Relaxed structures: Fe3Al

In Fe3Al, one Fe atom in 24 (next to 8 Fe) was replaced by Mn, Ni or Mo. All runs used one cell of 32 atoms, in which the atoms and the lattice relaxed.

Fe3Al (Fm-3m), spin-polarized, relaxed in rSCAN (VASP):
{"group": "Fm-3m", "cell": {"a": 5.762}, "sites": [["Al", "4a", 0, 0, 0], ["Fe", "4b", 0, 0, 0.5], ["Fe", "8c", 0.25, 0.25, 0.25]]}

Mn substituting for Fe (next to 8 Fe) in Fe3Al (Fm-3m), 1 in 24, spin-polarized, relaxed in PBE (VASP):
{"group": "Fm-3m", "cell": {"a": 11.474}, "sites": [["Al", "8c", 0.25, 0.25, 0.25], ["Al", "24e", 0, 0, 0.2509], ["Fe", "4a", 0, 0, 0], ["Fe", "24d", 0, 0.25, 0.25], ["Fe", "32f", 0.1248, 0.1248, 0.1248], ["Fe", "32f", 0.1249, 0.1249, 0.3751], ["Mn", "4b", 0, 0, 0.5]]}

Ni substituting for Fe (next to 8 Fe) in Fe3Al (Fm-3m), 1 in 24, spin-polarized, relaxed in PBE (VASP):
{"group": "Fm-3m", "cell": {"a": 11.472}, "sites": [["Al", "8c", 0.25, 0.25, 0.25], ["Al", "24e", 0, 0, 0.2496], ["Fe", "4a", 0, 0, 0], ["Fe", "24d", 0, 0.25, 0.25], ["Fe", "32f", 0.1248, 0.1248, 0.3752], ["Fe", "32f", 0.1251, 0.1251, 0.1251], ["Ni", "4b", 0, 0, 0.5]]}

Mo substituting for Fe (next to 8 Fe) in Fe3Al (Fm-3m), 1 in 24, spin-polarized, relaxed in PBE (VASP) (doubtful):
{"group": "Fm-3m", "cell": {"a": 11.495}, "sites": [["Al", "8c", 0.25, 0.25, 0.25], ["Al", "24e", 0, 0, 0.2487], ["Fe", "4a", 0, 0, 0], ["Fe", "24d", 0, 0.25, 0.25], ["Fe", "32f", 0.1253, 0.1253, 0.1253], ["Fe", "32f", 0.126, 0.126, 0.374], ["Mo", "4b", 0, 0, 0.5]]}

Mo substituting for Fe (next to 8 Fe) in Fe3Al (Fm-3m), 1 in 24, spin-polarized, relaxed in rSCAN (VASP) (doubtful):
{"group": "Fm-3m", "cell": {"a": 11.56}, "sites": [["Al", "8c", 0.25, 0.25, 0.25], ["Al", "24e", 0, 0, 0.2511], ["Fe", "4a", 0, 0, 0], ["Fe", "24d", 0, 0.25, 0.25], ["Fe", "32f", 0.1247, 0.1247, 0.1247], ["Fe", "32f", 0.1266, 0.1266, 0.3734], ["Mo", "4b", 0, 0, 0.5]]}
